Relaxed structures: Ti4V2C3N3

The amount of O in Ti4V2C3N3 was varied, by putting it in place of one N atom (site 2 of 3) in cells of 36 and 24 atoms. In each cell the atoms and the lattice relaxed.

Ti4V2C3N3 (P3m1), relaxed in r2SCAN+rVV10:
{"group": "P3m1", "cell": {"a": 2.981, "c": 14.601}, "sites": [["C", "1b", "1/3", "2/3", 0.0839], ["C", "1c", "2/3", "1/3", 0.4138], ["C", "1c", "2/3", "1/3", 0.9221], ["N", "1a", 0, 0, 0.2445], ["N", "1a", 0, 0, 0.7518], ["N", "1b", "1/3", "2/3", 0.5855], ["Ti", "1a", 0, 0, 0.4985], ["Ti", "1b", "1/3", "2/3", 0.3297], ["Ti", "1b", "1/3", "2/3", 0.8383], ["Ti", "1c", "2/3", "1/3", 0.6678], ["V", "1a", 0, 0, 0.0041], ["V", "1c", "2/3", "1/3", 0.1599]]}

Ti4V2C3N3 (P3m1), relaxed in HSE06:
{"group": "P3m1", "cell": {"a": 2.97, "c": 14.501}, "sites": [["C", "1b", "1/3", "2/3", 0.0836], ["C", "1c", "2/3", "1/3", 0.4133], ["C", "1c", "2/3", "1/3", 0.9225], ["N", "1a", 0, 0, 0.2443], ["N", "1a", 0, 0, 0.7525], ["N", "1b", "1/3", "2/3", 0.5855], ["Ti", "1a", 0, 0, 0.4985], ["Ti", "1b", "1/3", "2/3", 0.3293], ["Ti", "1b", "1/3", "2/3", 0.8393], ["Ti", "1c", "2/3", "1/3", 0.6676], ["V", "1a", 0, 0, 0.0055], ["V", "1c", "2/3", "1/3", 0.1582]]}

O substituting for N (site 2 of 3) in Ti4V2C3N3 (P3m1), 11.1% O, relaxed in r2SCAN:
{"group": "P31m", "cell": {"a": 5.179, "c": 14.635}, "sites": [["C", "1a", 0, 0, 0.0836], ["C", "2b", "1/3", "2/3", 0.0841], ["C", "3c", 0, 0.3325, 0.414], ["C", "3c", 0, 0.3331, 0.9222], ["N", "2b", "1/3", "2/3", 0.5842], ["N", "3c", 0, 0.6662, 0.2445], ["N", "3c", 0, 0.6671, 0.7516], ["O", "1a", 0, 0, 0.5889], ["Ti", "1a", 0, 0, 0.3319], ["Ti", "1a", 0, 0, 0.834], ["Ti", "2b", "1/3", "2/3", 0.3278], ["Ti", "2b", "1/3", "2/3", 0.841], ["Ti", "3c", 0, 0.3544, 0.6696], ["Ti", "3c", 0, 0.652, 0.4968], ["V", "3c", 0, 0.3332, 0.1593], ["V", "3c", 0, 0.6681, 0.0045]]}

O substituting for N (site 2 of 3) in Ti4V2C3N3 (P3m1), 11.1% O, relaxed in PBEsol:
{"group": "P31m", "cell": {"a": 5.143, "c": 14.537}, "sites": [["C", "1a", 0, 0, 0.0835], ["C", "2b", "1/3", "2/3", 0.0839], ["C", "3c", 0, 0.3324, 0.4139], ["C", "3c", 0, 0.3329, 0.9226], ["N", "2b", "1/3", "2/3", 0.5841], ["N", "3c", 0, 0.6664, 0.244], ["N", "3c", 0, 0.6676, 0.7518], ["O", "1a", 0, 0, 0.5883], ["Ti", "1a", 0, 0, 0.3311], ["Ti", "1a", 0, 0, 0.8343], ["Ti", "2b", "1/3", "2/3", 0.3279], ["Ti", "2b", "1/3", "2/3", 0.84], ["Ti", "3c", 0, 0.3532, 0.6697], ["Ti", "3c", 0, 0.6535, 0.4971], ["V", "3c", 0, 0.3336, 0.1604], ["V", "3c", 0, 0.6676, 0.0043]]}

O substituting for N (site 2 of 3) in Ti4V2C3N3 (P3m1), 11.1% O, relaxed in r2SCAN+rVV10:
{"group": "P31m", "cell": {"a": 5.17, "c": 14.614}, "sites": [["C", "1a", 0, 0, 0.0836], ["C", "2b", "1/3", "2/3", 0.0841], ["C", "3c", 0, 0.3325, 0.414], ["C", "3c", 0, 0.3331, 0.9222], ["N", "2b", "1/3", "2/3", 0.5842], ["N", "3c", 0, 0.6662, 0.2444], ["N", "3c", 0, 0.6672, 0.7516], ["O", "1a", 0, 0, 0.5888], ["Ti", "1a", 0, 0, 0.3318], ["Ti", "1a", 0, 0, 0.8341], ["Ti", "2b", "1/3", "2/3", 0.3279], ["Ti", "2b", "1/3", "2/3", 0.8407], ["Ti", "3c", 0, 0.354, 0.6696], ["Ti", "3c", 0, 0.6524, 0.4968], ["V", "3c", 0, 0.333, 0.1595], ["V", "3c", 0, 0.6681, 0.0045]]}

O substituting for N (site 2 of 3) in Ti4V2C3N3 (P3m1), 11.1% O, relaxed in HSE06:
{"group": "P31m", "cell": {"a": 5.149, "c": 14.523}, "sites": [["C", "1a", 0, 0, 0.0831], ["C", "2b", "1/3", "2/3", 0.0839], ["C", "3c", 0, 0.3324, 0.4136], ["C", "3c", 0, 0.3329, 0.9226], ["N", "2b", "1/3", "2/3", 0.5835], ["N", "3c", 0, 0.6661, 0.2443], ["N", "3c", 0, 0.6667, 0.7523], ["O", "1a", 0, 0, 0.5894], ["Ti", "1a", 0, 0, 0.332], ["Ti", "1a", 0, 0, 0.8334], ["Ti", "2b", "1/3", "2/3", 0.3272], ["Ti", "2b", "1/3", "2/3", 0.8421], ["Ti", "3c", 0, 0.3565, 0.6694], ["Ti", "3c", 0, 0.6501, 0.4971], ["V", "3c", 0, 0.3326, 0.158], ["V", "3c", 0, 0.6685, 0.0057]]}

O substituting for N (site 2 of 3) in Ti4V2C3N3 (P3m1), 16.7% O, relaxed in r2SCAN:
24
Lattice="1.4919 -2.5841 0 -2.9839 0 0 0 0 -29.3989" pbc="T T T"
C 0 -1.723 -28.231
Ti -1.492 -0.861 -27.008
N 0 0 -25.741
Ti 0 -1.723 -24.51
N -1.492 -0.861 -23.307
Ti 0 0 -22.032
C 0 -1.723 -20.794
Ti -1.492 -0.861 -19.565
N 0 0 -18.318
V 0 -1.723 -17.075
C -1.492 -0.861 -15.96
V 0 0 -14.803
C 0 -1.723 -13.592
Ti -1.492 -0.861 -12.346
N 0 0 -11.084
Ti 0 -1.723 -9.94
O -1.492 -0.861 -8.605
Ti 0 0 -7.209
C 0 -1.723 -6.061
Ti -1.492 -0.861 -4.81
N 0 0 -3.553
V 0 -1.723 -2.306
C -1.492 -0.861 -1.204
V 0 0 -0.034

O substituting for N (site 2 of 3) in Ti4V2C3N3 (P3m1), 16.7% O, relaxed in PBEsol:
24
Lattice="1.4816 -2.5662 0 -2.9632 0 0 0 0 -29.1836" pbc="T T T"
C 0 -1.711 -28.032
Ti -1.482 -0.855 -26.801
N 0 0 -25.556
Ti 0 -1.711 -24.333
N -1.482 -0.855 -23.131
Ti 0 0 -21.875
C 0 -1.711 -20.639
Ti -1.482 -0.855 -19.416
N 0 0 -18.175
V 0 -1.711 -16.964
C -1.482 -0.855 -15.839
V 0 0 -14.688
C 0 -1.711 -13.495
Ti -1.482 -0.855 -12.245
N 0 0 -11.005
Ti 0 -1.711 -9.86
O -1.482 -0.855 -8.537
Ti 0 0 -7.17
C 0 -1.711 -6.015
Ti -1.482 -0.855 -4.775
N 0 0 -3.524
V 0 -1.711 -2.308
C -1.482 -0.855 -1.194
V 0 0 -0.033

O substituting for N (site 2 of 3) in Ti4V2C3N3 (P3m1), 16.7% O, relaxed in r2SCAN+rVV10:
24
Lattice="1.4894 -2.5797 0 -2.9787 0 0 0 0 -29.3416" pbc="T T T"
C 0 -1.72 -28.178
Ti -1.489 -0.86 -26.954
N 0 0 -25.691
Ti 0 -1.72 -24.463
N -1.489 -0.86 -23.261
Ti 0 0 -21.989
C 0 -1.72 -20.752
Ti -1.489 -0.86 -19.525
N 0 0 -18.28
V 0 -1.72 -17.043
C -1.489 -0.86 -15.927
V 0 0 -14.771
C 0 -1.72 -13.564
Ti -1.489 -0.86 -12.318
N 0 0 -11.06
Ti 0 -1.72 -9.916
O -1.489 -0.86 -8.587
Ti 0 0 -7.201
C 0 -1.72 -6.051
Ti -1.489 -0.86 -4.803
N 0 0 -3.548
V 0 -1.72 -2.307
C -1.489 -0.86 -1.203
V 0 0 -0.035

O substituting for N (site 2 of 3) in Ti4V2C3N3 (P3m1), 16.7% O, relaxed in HSE06:
24
Lattice="1.4819 -2.5668 0 -2.9639 0 0 0 0 -29.2116" pbc="T T T"
C 0 -1.711 -28.054
Ti -1.482 -0.856 -26.845
N 0 0 -25.584
Ti 0 -1.711 -24.353
N -1.482 -0.856 -23.159
Ti 0 0 -21.894
C 0 -1.711 -20.658
Ti -1.482 -0.856 -19.439
N 0 0 -18.201
V 0 -1.711 -16.957
C -1.482 -0.856 -15.857
V 0 0 -14.727
C 0 -1.711 -13.52
Ti -1.482 -0.856 -12.277
N 0 0 -11.032
Ti 0 -1.711 -9.887
O -1.482 -0.856 -8.544
Ti 0 0 -7.151
C 0 -1.711 -6.009
Ti -1.482 -0.856 -4.767
N 0 0 -3.517
V 0 -1.711 -2.27
C -1.482 -0.856 -1.187
V 0 0 -0.045
